Relaxed structures: Pb5S4Se

In Pb5S4Se, every Pb atom was replaced by Ge, Cd or Sn. Each began in the structure of Pb5S4Se, and the atoms and the lattice relaxed within its symmetry.

Pb5S4Se (I4/m), relaxed in PBEsol (VASP):
{"group": "I4/m", "cell": {"a": 9.397, "c": 5.943}, "sites": [["Pb", "2b", 0, 0, 0.5], ["Pb", "8h", 0.1033, 0.3058, 0], ["S", "8h", 0.1026, 0.2996, 0.5], ["Se", "2a", 0, 0, 0]]}

Sn5S4Se (I4/m), unstable to distortion according to a learned potential, relaxed in r2SCAN (VASP):
{"group": "I4/m", "cell": {"a": 9.27, "c": 5.858}, "sites": [["S", "8h", 0.1051, 0.2968, 0.5], ["Se", "2a", 0, 0, 0], ["Sn", "2b", 0, 0, 0.5], ["Sn", "8h", 0.1071, 0.3046, 0]]}

Sn5S4Se (I4/m), held on the lattice of Pb5S4Se, relaxed in PBEsol (VASP):
{"group": "I4/m", "cell": {"a": 9.397, "c": 5.943}, "sites": [["S", "8h", 0.105, 0.2967, 0.5], ["Se", "2a", 0, 0, 0], ["Sn", "2b", 0, 0, 0.5], ["Sn", "8h", 0.109, 0.304, 0]]}
